Crystal record: Y3IrCu2Al3 (P-62m)

Y3IrCu2Al3 was derived from Y3IrPd2Al3 (P-62m) by replacing Pd by Cu.

Method
Our DFT code relaxed the cell in r2SCAN, with our DFT code's soft PAW datasets, plane waves to 500 eV, Gaussian smearing of 0.1 eV. A copy was also relaxed with PBEsol (our DFT code).

Computing times, on virtual CPUs of a shared AMD EPYC server
Method | k-points | One run
r2SCAN (our DFT code) | 6×6×8 | 71 s on 1 CPU
PBEsol (our DFT code) | 6×6×8 | 36 s on 1 CPU
SCAN (VASP) | 6×6×8 | not given
HSE06 (our DFT code) | 6×6×8 | 84 s on 8 CPUs
One run is the wall time to compute the 9-atom cell from scratch, at fixed geometry with those k-points, plus any analysis of its bands, orbitals and charges, which differs between methods.

The resistivity is only the part that phonons cause in a perfect, ordered crystal, by the Boltzmann equation with harmonic phonons and no thermal expansion. In tests, half of 74 compounds measured 1.1 to 2 times r2SCAN's value, or 1.2 to 2.1 times PBEsol's, in part from their defects. A quarter measured more, carbides often several times as much, and a few about a third less than was computed. Spin-orbit coupling is left out, and can matter with Ir: in tests with Ta, W, Re, Ir and Pt, leaving it out put the resistivity 4 to 36% low. With a mean free path under about 3 nm a real metal's resistivity begins to saturate. That is left out, and may be why PBEsol puts titanium's and vanadium's about 25% high. Vanadium's is 60% high in r2SCAN, which makes its coupling too strong. The mean over directions is the inverse of the mean conductivity, and is near a polycrystal's value.

Structure
The crystal is hexagonal (P-62m). Its primitive cell in extended XYZ format, in Å:
9
Lattice="7.1448 0 0 -3.5724 6.1876 0 0 0 3.922" pbc="T T T"
Al -0.841 1.456 1.961
Al 1.681 0 1.961
Al 2.732 4.732 1.961
Y -2.077 3.598 0
Y 4.154 0 0
Y 1.495 2.59 0
Cu 3.572 2.063 1.961
Cu 0 4.125 1.961
Ir 0 0 0

Stability
At 0 K, r2SCAN finds no imaginary vibration in a supercell of 108 atoms.

Properties
Formation energy (eV/atom): r2SCAN gives −0.642, PBEsol gives −0.592
Volume per atom (Å³): r2SCAN gives 19.27, PBEsol gives 18.79
Resistivity from phonons at 300 K (mean over directions), in μΩ cm: r2SCAN gives 94.9, PBEsol gives 89.6
Bulk modulus (GPa): PBEsol gives 99

It has no band gap in r2SCAN. It has none in HSE06 either.